Relaxed structures: SnGeTe3

One point defect at a time was put into SnGeTe3: Sn-on-Ge antisite; Sn vacancy; Te-on-Sn antisite. The perfect cell has 30 atoms. Its lattice was held, and the atoms relaxed.

SnGeTe3 (P-31m), relaxed in rVV10 (our DFT code):
{"group": "P-31m", "cell": {"a": 7.344, "c": 7.068}, "sites": [["Ge", "2e", 0, 0, 0.1761], ["Sn", "2c", "1/3", "2/3", 0], ["Te", "6k", 0, 0.3435, 0.2895]]}

SnGeTe3 (P-31m), relaxed in LDA (CP2K):
{"group": "P-31m", "cell": {"a": 7.1, "c": 6.897}, "sites": [["Ge", "2e", 0, 0, 0.1735], ["Sn", "2c", "1/3", "2/3", 0], ["Te", "6k", 0, 0.3457, 0.2882]]}

A neutral Sn-on-Ge antisite in SnGeTe3 (P-31m), 30-atom cell, relaxed in r2SCAN+rVV10 (our DFT code):
{"group": "R3m", "cell": {"a": 12.399, "c": 21.465}, "sites": [["Ge", "3a", 0, 0, 0.0582], ["Ge", "3a", 0, 0, 0.2781], ["Ge", "3a", 0, 0, 0.391], ["Ge", "3a", 0, 0, 0.6104], ["Ge", "3a", 0, 0, 0.7234], ["Sn", "3a", 0, 0, 0.9375], ["Sn", "18c", 0.0002, 0.3327, 0.3337], ["Te", "9b", 0.0879, 0.544, 0.5704], ["Te", "9b", 0.1042, 0.5521, 0.2406], ["Te", "9b", 0.1044, 0.5522, 0.9076], ["Te", "9b", 0.2186, 0.4373, 0.0939], ["Te", "9b", 0.2187, 0.4373, 0.7604], ["Te", "9b", 0.2188, 0.4376, 0.4269]]}

A neutral Sn-on-Ge antisite in SnGeTe3 (P-31m), 30-atom cell, relaxed in rVV10 (our DFT code):
{"group": "R3m", "cell": {"a": 12.72, "c": 21.205}, "sites": [["Ge", "3a", 0, 0, 0.0606], ["Ge", "3a", 0, 0, 0.2759], ["Ge", "3a", 0, 0, 0.3933], ["Ge", "3a", 0, 0, 0.608], ["Ge", "3a", 0, 0, 0.7253], ["Sn", "3a", 0, 0, 0.9358], ["Sn", "18c", 0.0005, 0.3327, 0.3337], ["Te", "9b", 0.0887, 0.5444, 0.5672], ["Te", "9b", 0.1042, 0.5521, 0.2373], ["Te", "9b", 0.1046, 0.5523, 0.9042], ["Te", "9b", 0.2187, 0.4375, 0.0973], ["Te", "9b", 0.2188, 0.4375, 0.7635], ["Te", "9b", 0.2188, 0.4376, 0.4301]]}

A neutral Sn-on-Ge antisite in SnGeTe3 (P-31m), 30-atom cell, relaxed in LDA (CP2K):
{"group": "R3m", "cell": {"a": 12.297, "c": 20.692}, "sites": [["Ge", "3a", 0, 0, 0.0597], ["Ge", "3a", 0, 0, 0.2766], ["Ge", "3a", 0, 0, 0.3923], ["Ge", "3a", 0, 0, 0.609], ["Ge", "3a", 0, 0, 0.7246], ["Sn", "3a", 0, 0, 0.937], ["Sn", "18c", 0.0004, 0.3328, 0.3337], ["Te", "9b", 0.088, 0.544, 0.5678], ["Te", "9b", 0.1028, 0.5514, 0.2377], ["Te", "9b", 0.1031, 0.5516, 0.9046], ["Te", "9b", 0.218, 0.436, 0.763], ["Te", "9b", 0.218, 0.436, 0.0968], ["Te", "9b", 0.2181, 0.4362, 0.4297]]}

A neutral Sn vacancy in SnGeTe3 (P-31m), 30-atom cell, relaxed in r2SCAN+rVV10 (our DFT code):
{"group": "R32", "cell": {"a": 12.399, "c": 21.465}, "sites": [["Ge", "18f", 0.002, 0.6742, 0.7768], ["Sn", "6c", 0, 0, 0.1686], ["Sn", "9e", 0, 0.3089, 0.5], ["Te", "18f", 0.0935, 0.2223, 0.7431], ["Te", "18f", 0.1026, 0.8922, 0.4096], ["Te", "18f", 0.1065, 0.2216, 0.0772]]}

A neutral Sn vacancy in SnGeTe3 (P-31m), 30-atom cell, relaxed in rVV10 (our DFT code):
{"group": "R32", "cell": {"a": 12.72, "c": 21.205}, "sites": [["Ge", "18f", 0.0017, 0.6722, 0.7744], ["Sn", "6c", 0, 0, 0.1715], ["Sn", "9e", 0, 0.3091, 0.5], ["Te", "18f", 0.0965, 0.2233, 0.7375], ["Te", "18f", 0.0998, 0.893, 0.4051], ["Te", "18f", 0.1054, 0.2195, 0.0739]]}

A neutral Sn vacancy in SnGeTe3 (P-31m), 30-atom cell, relaxed in LDA (CP2K):
{"group": "R32", "cell": {"a": 12.297, "c": 20.692}, "sites": [["Ge", "18f", 0.0023, 0.674, 0.7753], ["Sn", "6c", 0, 0, 0.1702], ["Sn", "9e", 0, 0.3095, 0.5], ["Te", "18f", 0.093, 0.222, 0.7385], ["Te", "18f", 0.0993, 0.8935, 0.4061], ["Te", "18f", 0.1049, 0.2195, 0.0744]]}

A neutral Te-on-Sn antisite in SnGeTe3 (P-31m), 30-atom cell, relaxed in r2SCAN+rVV10 (our DFT code):
{"group": "R32", "cell": {"a": 12.399, "c": 21.465}, "sites": [["Ge", "18f", 0.0003, 0.6688, 0.1102], ["Sn", "6c", 0, 0, 0.1652], ["Sn", "9e", 0, 0.3392, 0.5], ["Te", "3b", 0, 0, 0.5], ["Te", "18f", 0.1035, 0.2193, 0.0722], ["Te", "18f", 0.1042, 0.2196, 0.4074], ["Te", "18f", 0.1059, 0.2166, 0.7394]]}

A neutral Te-on-Sn antisite in SnGeTe3 (P-31m), 30-atom cell, relaxed in rVV10 (our DFT code):
{"group": "R32", "cell": {"a": 12.72, "c": 21.205}, "sites": [["Ge", "18f", 0.0003, 0.6683, 0.108], ["Sn", "6c", 0, 0, 0.1637], ["Sn", "9e", 0, 0.3393, 0.5], ["Te", "3b", 0, 0, 0.5], ["Te", "18f", 0.1039, 0.2202, 0.0685], ["Te", "18f", 0.1041, 0.2209, 0.4034], ["Te", "18f", 0.1054, 0.2161, 0.737]]}

A neutral Te-on-Sn antisite in SnGeTe3 (P-31m), 30-atom cell, relaxed in LDA (CP2K):
{"group": "R32", "cell": {"a": 12.297, "c": 20.692}, "sites": [["Ge", "18f", 0.0002, 0.6685, 0.1088], ["Sn", "6c", 0, 0, 0.1639], ["Sn", "9e", 0, 0.339, 0.5], ["Te", "3b", 0, 0, 0.5], ["Te", "18f", 0.1024, 0.2196, 0.0689], ["Te", "18f", 0.1038, 0.2158, 0.7374], ["Te", "18f", 0.1039, 0.2225, 0.4028]]}
